Co2Ru2NiAg (Amm2)

This crystal was derived from Co4NiAg (Amm2; itself made from Co by substitution) by making a 1 + 1 superlattice of Co and Cu (100) planes (on the ordered crystal's own axes), then replacing Cu by Ru.

The geometry is from PBEsol (VASP, 500 eV cutoff) under symmetry constraints. Single-point runs followed with r2SCAN (VASP) and BEEF-vdW (VASP). Values from the machine-learned potential SevenNet-0 follow a separate relaxation.

Computing times, on virtual CPUs of a shared Intel Xeon server
Method | k-points | One run
PBEsol (VASP) | 9×10×10 | not given
BEEF-vdW (VASP) | 9×10×10 | not given
r2SCAN (VASP) | 9×10×10 | not given
SevenNet-0 | n/a | under 1 s on 1 CPU
PBEsol+DMFT (w2dynamics) | 10×10×10 | 10 min on 16 CPUs
One run is the wall time to compute the 6-atom cell from scratch, at fixed geometry with those k-points, plus any analysis of its bands, orbitals and charges, which differs between methods. DMFT's k-points and times are for primitive cells, which can have fewer atoms, and one run covers its bands and all the iterations of its loop.

BEEF-vdW is a GGA with nonlocal correlation for dispersion forces, fitted with surface chemistry in mind. The density of states is a broadened average over interpolated bands, and can be 20% or more from the value at the Fermi level itself. The spins were started parallel, and another order may lie lower.

data_Co2Ru2NiAg
_symmetry_space_group_name_H-M 'Amm2'
_symmetry_Int_Tables_number 38
_cell_length_a 3.59
_cell_length_b 3.705
_cell_length_c 11.187
_cell_angle_alpha 90
_cell_angle_beta 90
_cell_angle_gamma 90
loop_
_atom_site_label
_atom_site_fract_x
_atom_site_fract_y
_atom_site_fract_z
Ru1 0 0 0.0106
Co1 0.5 0 0.1618
Co2 0.5 0 0.8303
Ru2 0 0 0.6585
Ni1 0.5 0 0.5046
Ag1 0 0 0.3341

Formation energy (eV/atom): PBEsol gives 0.332, SevenNet-0 gives 0.301
Spin moment per atom (μB): PBEsol gives 0.43, r2SCAN gives 0.89, BEEF-vdW gives 0.49
Volume per atom (Å³): PBEsol gives 12.40, SevenNet-0 gives 13.45
Bulk modulus (GPa): SevenNet-0 gives 190
Density of states at E_F (states/eV per atom): PBEsol gives 1.30, r2SCAN gives 0.97, BEEF-vdW gives 1.32

It has no band gap in PBEsol, and the states at the Fermi level are mainly Co d and Ru d. Dynamical mean-field theory (PBEsol+DMFT in w2dynamics; U = 7.3 eV and J = 0.88 eV on Co d; U = 8.5 eV and J = 0.93 eV on Ni d; U = 4.7 eV and J = 0.62 eV on Ru d) describes the paramagnet at 600 K. Such results depend on U and J. The paramagnet is a Fermi liquid. It has a mass enhancement of 1.9 and unscreened d moments of up to 0.9 μB.

At 0 K, SevenNet-0 finds a vibration that is very soft or unstable. In PBEsol it is unstable against its elements.